Crystal record: AgIn2H7 (R-3m)

AgIn2H7 was built from AgIn2F7 (R-3m) by replacing F by H.

VASP relaxed the cell in r2SCAN, with PBE PAW potentials (H, Ag, In_d), a 520 eV cutoff, Gaussian smearing of 0.1 eV. A copy was also relaxed with PBEsol (VASP) and the machine-learned potential SevenNet-0.

Computing times, on virtual CPUs of a shared Intel Xeon server
Method | k-points | One run
r2SCAN (VASP) | 12×12×12 | 4.1 min on 8 CPUs
PBEsol (VASP) | 12×12×12 | 3.2 min on 2 CPUs
HSE06 (VASP) | 7×7×7 | 24 min on 16 CPUs
SevenNet-0 | n/a | under 1 s on 1 CPU
One run is the wall time to compute the 10-atom cell from scratch, at fixed geometry with those k-points, plus any analysis of its bands, orbitals and charges, which differs between methods.

A machine-learned potential finds that this structure, once disturbed, distorts and gains at least 215 meV per atom. The density of states is a broadened average over interpolated bands, and can be 20% or more from the value at the Fermi level itself.

The crystal is trigonal, R-3m (No. 166, hexagonal axes), with a = 3.816 Å, c = 26.374 Å. Its sites are H 3b (0, 0, 1/2), 6c (0, 0, 0.0666), 6c (0, 0, 0.2277), 6c (0, 0, 0.3576); Ag 3a (0, 0, 0); In 6c (0, 0, 0.4278).

At 0 K, SevenNet-0 finds it unstable, with imaginary vibration at the zone centre (down to 409i cm⁻¹). In r2SCAN it is unstable against its elements.

Method | Formation energy (eV/atom) | Volume per atom (Å³) | Density of states at E_F (states/eV per atom)
r2SCAN | 0.510 | 11.09 | 0.21
PBEsol | 0.467 | 10.81 | 0.21
SevenNet-0 | 0.382 | 10.30 | n/a

It has no band gap in r2SCAN.